Monoclinic NaCuI2O6 from first principles

NaCuI2O6 was built from NaLiI2O6 (Pc; itself made from LiIO3 by substitution) by replacing Li by Cu.

PBEsol: plane-wave DFT (Quantum ESPRESSO), gave the structure
HSE06: hybrid DFT (VASP), at the PBEsol geometry
MACE-MPA-0: machine-learned potential, relaxed for itself

Computing times, on virtual CPUs of a shared server
Method | k-points | One run
PBEsol (Quantum ESPRESSO) | 5×2×3 | 5.7 min on 8 CPUs
HSE06 (VASP) | 3×1×2 | not given
MACE-MPA-0 | n/a | under 1 s on 1 CPU
One run is the wall time to compute the 20-atom cell from scratch, at fixed geometry with those k-points, plus any analysis of its bands, orbitals and charges, which differs between methods.

Spin-orbit coupling is left out of the properties listed below, though the crystal holds I. The formation energy's elemental references include the I2 molecule.

Band gap (eV): PBEsol gives 1.15, HSE06 gives 2.25
Formation energy (eV/atom): PBEsol gives −0.674, MACE-MPA-0 gives −0.811
Volume per atom (Å³): PBEsol gives 16.10, MACE-MPA-0 gives 19.11
Bulk modulus (GPa): MACE-MPA-0 gives 19

In PBEsol the gap is nearly direct; the valence edge is mainly Cu d and O p; the conduction edge is mainly I p and O p. Local-orbital PBE+D4 in the program CP2K has no result, as its relaxation didn't settle in 14 steps. Local-orbital PBE+D3 in the program SIESTA has no result, as its relaxation didn't settle in 14 steps.

At 0 K, MACE-MPA-0 finds no imaginary vibration in a supercell of 80 atoms.

data_NaCuI2O6
_symmetry_space_group_name_H-M 'Pc'
_symmetry_Int_Tables_number 7
_cell_length_a 5.383
_cell_length_b 9.96
_cell_length_c 7.795
_cell_angle_alpha 90
_cell_angle_beta 129.62
_cell_angle_gamma 90
loop_
_atom_site_label
_atom_site_fract_x
_atom_site_fract_y
_atom_site_fract_z
Cu1 0.1118 0.7315 0.1655
O1 0.8612 0.1544 0.4188
O2 0.9506 0.1018 0.0963
O3 0.1757 0.6249 0.3896
O4 0.3727 0.632 0.0834
O5 0.5025 0.0586 0.6408
O6 0.5843 0.4141 0.3497
Na1 0.3948 0.2137 0.3725
I1 0.9274 0.0223 0.8732
I2 0.5527 0.47 0.1101